Relaxed structures: Cd3HgTe4

In Cd3HgTe4, every Cd atom was replaced by Mg, Mn or Pb. Each began in the structure of Cd3HgTe4, and the atoms and the lattice relaxed within its symmetry.

Cd3HgTe4 (Pm), relaxed in r2SCAN:
{"group": "Pm", "cell": {"a": 7.603, "b": 4.636, "c": 8.022, "beta": 90.0}, "sites": [["Cd", "1a", 0.5001, 0, 0.8331], ["Cd", "1b", 0.0008, 0.5, 0.6671], ["Cd", "1b", 0.4995, 0.5, 0.3334], ["Hg", "1a", 0.0008, 0, 0.1667], ["Te", "1a", 0.3758, 0, 0.1665], ["Te", "1a", 0.8744, 0, 0.8324], ["Te", "1b", 0.3746, 0.5, 0.6668], ["Te", "1b", 0.874, 0.5, 0.334]]}

Cd3HgTe4 (Pm), relaxed in r2SCAN+rVV10:
{"group": "Pm", "cell": {"a": 7.559, "b": 4.605, "c": 7.968, "beta": 90.0}, "sites": [["Cd", "1a", 0.5003, 0, 0.8331], ["Cd", "1b", 0.0009, 0.5, 0.6671], ["Cd", "1b", 0.4997, 0.5, 0.3333], ["Hg", "1a", 0.001, 0, 0.1667], ["Te", "1a", 0.3756, 0, 0.1665], ["Te", "1a", 0.8742, 0, 0.8325], ["Te", "1b", 0.3744, 0.5, 0.6668], ["Te", "1b", 0.8739, 0.5, 0.3339]]}

Mg3HgTe4 (Pm), relaxed in PBEsol:
{"group": "Pm", "cell": {"a": 7.455, "b": 4.578, "c": 7.89, "beta": 90.01}, "sites": [["Hg", "1a", 0.001, 0, 0.8333], ["Mg", "1a", 0.4989, 0, 0.1681], ["Mg", "1b", 0.0018, 0.5, 0.3314], ["Mg", "1b", 0.4968, 0.5, 0.6665], ["Te", "1a", 0.3799, 0, 0.8338], ["Te", "1a", 0.8738, 0, 0.1706], ["Te", "1b", 0.3755, 0.5, 0.3326], ["Te", "1b", 0.8723, 0.5, 0.6636]]}

Mg3HgTe4 (Pm), relaxed in r2SCAN+rVV10:
{"group": "Pm", "cell": {"a": 7.473, "b": 4.578, "c": 7.892, "beta": 90.02}, "sites": [["Hg", "1a", 0.002, 0, 0.8336], ["Mg", "1a", 0.499, 0, 0.1686], ["Mg", "1b", 0.002, 0.5, 0.3312], ["Mg", "1b", 0.4968, 0.5, 0.666], ["Te", "1a", 0.3816, 0, 0.8339], ["Te", "1a", 0.8729, 0, 0.172], ["Te", "1b", 0.3745, 0.5, 0.3325], ["Te", "1b", 0.8712, 0.5, 0.6622]]}

Mn3HgTe4 (Pm), spin-polarized, not the ground state, relaxed in PBEsol:
{"group": "Pm", "cell": {"a": 7.292, "b": 4.459, "c": 7.688, "beta": 90.11}, "sites": [["Hg", "1a", 0.0062, 0, 0.1645], ["Mn", "1a", 0.4989, 0, 0.8297], ["Mn", "1b", 0.4975, 0.5, 0.3371], ["Mn", "1b", 0.9992, 0.5, 0.6683], ["Te", "1a", 0.3928, 0, 0.166], ["Te", "1a", 0.8691, 0, 0.8207], ["Te", "1b", 0.3712, 0.5, 0.6684], ["Te", "1b", 0.8651, 0.5, 0.3453]]}

Mn3HgTe4 (Pm), spin-polarized, not the ground state, relaxed in r2SCAN+rVV10:
{"group": "Pm", "cell": {"a": 7.38, "b": 4.521, "c": 7.783, "beta": 90.03}, "sites": [["Hg", "1a", 0.0043, 0, 0.1654], ["Mn", "1a", 0.4988, 0, 0.8304], ["Mn", "1b", 0.0008, 0.5, 0.6686], ["Mn", "1b", 0.4971, 0.5, 0.3356], ["Te", "1a", 0.3874, 0, 0.1662], ["Te", "1a", 0.8708, 0, 0.8239], ["Te", "1b", 0.3728, 0.5, 0.6682], ["Te", "1b", 0.8679, 0.5, 0.3416]]}

Pb3HgTe4 (Pm), relaxed in PBEsol:
{"group": "Pm", "cell": {"a": 6.445, "b": 4.842, "c": 9.942, "beta": 90.58}, "sites": [["Hg", "1a", 0.0055, 0, 0.8241], ["Pb", "1a", 0.421, 0, 0.1661], ["Pb", "1b", 0.4321, 0.5, 0.6731], ["Pb", "1b", 0.9319, 0.5, 0.3255], ["Te", "1a", 0.4501, 0, 0.8556], ["Te", "1a", 0.9184, 0, 0.126], ["Te", "1b", 0.4239, 0.5, 0.3535], ["Te", "1b", 0.917, 0.5, 0.6762]]}

Pb3HgTe4 (Pm), relaxed in r2SCAN+rVV10:
{"group": "Pm", "cell": {"a": 6.53, "b": 4.69, "c": 10.284, "beta": 90.72}, "sites": [["Hg", "1a", 0.0127, 0, 0.8217], ["Pb", "1a", 0.4233, 0, 0.1654], ["Pb", "1b", 0.4349, 0.5, 0.6731], ["Pb", "1b", 0.9334, 0.5, 0.3236], ["Te", "1a", 0.445, 0, 0.8604], ["Te", "1a", 0.9184, 0, 0.1243], ["Te", "1b", 0.4224, 0.5, 0.3565], ["Te", "1b", 0.91, 0.5, 0.675]]}

Mg3HgTe4 (Pm), held on the lattice of Cd3HgTe4, relaxed in r2SCAN:
{"group": "Pm", "cell": {"a": 7.602, "b": 4.641, "c": 8.016, "beta": 90.01}, "sites": [["Hg", "1a", 0.0015, 0, 0.8337], ["Mg", "1a", 0.4993, 0, 0.1682], ["Mg", "1b", 0.0023, 0.5, 0.3313], ["Mg", "1b", 0.4972, 0.5, 0.6661], ["Te", "1a", 0.3809, 0, 0.834], ["Te", "1a", 0.873, 0, 0.1718], ["Te", "1b", 0.3746, 0.5, 0.3328], ["Te", "1b", 0.8713, 0.5, 0.6621]]}

Mg3HgTe4 (Pm), held on the lattice of Cd3HgTe4, relaxed in PBEsol:
{"group": "Pm", "cell": {"a": 7.524, "b": 4.595, "c": 7.931, "beta": 90.01}, "sites": [["Hg", "1a", 0.0012, 0, 0.8332], ["Mg", "1a", 0.4994, 0, 0.168], ["Mg", "1b", 0.0023, 0.5, 0.3314], ["Mg", "1b", 0.4974, 0.5, 0.6667], ["Te", "1a", 0.3788, 0, 0.834], ["Te", "1a", 0.8736, 0, 0.1702], ["Te", "1b", 0.3752, 0.5, 0.333], ["Te", "1b", 0.8722, 0.5, 0.6635]]}

Mg3HgTe4 (Pm), held on the lattice of Cd3HgTe4, relaxed in r2SCAN+rVV10:
{"group": "Pm", "cell": {"a": 7.559, "b": 4.61, "c": 7.961, "beta": 90.01}, "sites": [["Hg", "1a", 0.0019, 0, 0.8336], ["Mg", "1a", 0.4994, 0, 0.1683], ["Mg", "1b", 0.0024, 0.5, 0.3313], ["Mg", "1b", 0.4973, 0.5, 0.6662], ["Te", "1a", 0.3806, 0, 0.834], ["Te", "1a", 0.8728, 0, 0.1715], ["Te", "1b", 0.3744, 0.5, 0.3328], ["Te", "1b", 0.8712, 0.5, 0.6623]]}
